Relaxed structures: Ag5Al

In Ag5Al, a fraction x of the Al atoms was replaced by Cd. Every composition used one cell of 12 atoms with 2 of these sites, and the atoms and the lattice relaxed.

Ag5Al (C2/m), relaxed in r2SCAN (VASP):
{"group": "C2/m", "cell": {"a": 4.988, "b": 8.616, "c": 5.004, "beta": 109.5}, "sites": [["Ag", "2a", 0, 0, 0], ["Ag", "4g", 0, 0.3373, 0], ["Ag", "4h", 0, 0.1672, 0.5], ["Al", "2d", 0, 0.5, 0.5]]}

Ag5Al (C2/m), relaxed in PBEsol (VASP):
{"group": "C2/m", "cell": {"a": 4.942, "b": 8.529, "c": 4.949, "beta": 109.67}, "sites": [["Ag", "2a", 0, 0, 0], ["Ag", "4g", 0, 0.3366, 0], ["Ag", "4h", 0, 0.1669, 0.5], ["Al", "2d", 0, 0.5, 0.5]]}

Ag10AlCd (C2/m), relaxed in PBEsol (VASP):
{"group": "C2/m", "cell": {"a": 9.534, "b": 8.669, "c": 4.945, "beta": 100.6}, "sites": [["Ag", "4g", 0, 0.1634, 0], ["Ag", "4h", 0, 0.3293, 0.5], ["Ag", "4i", 0.2474, 0, 0.2583], ["Ag", "8j", 0.2459, 0.1654, 0.75], ["Al", "2c", 0, 0, 0.5], ["Cd", "2b", 0, 0.5, 0]]}

Ag5Cd (C2/m), relaxed in r2SCAN (VASP):
{"group": "C2/m", "cell": {"a": 5.054, "b": 8.839, "c": 5.046, "beta": 109.06}, "sites": [["Ag", "2a", 0, 0, 0], ["Ag", "4g", 0, 0.3318, 0], ["Ag", "4h", 0, 0.1665, 0.5], ["Cd", "2d", 0, 0.5, 0.5]]}

Ag5Cd (C2/m), relaxed in PBEsol (VASP):
{"group": "C2/m", "cell": {"a": 4.995, "b": 8.727, "c": 4.98, "beta": 109.04}, "sites": [["Ag", "2a", 0, 0, 0], ["Ag", "4g", 0, 0.3317, 0], ["Ag", "4h", 0, 0.1665, 0.5], ["Cd", "2d", 0, 0.5, 0.5]]}
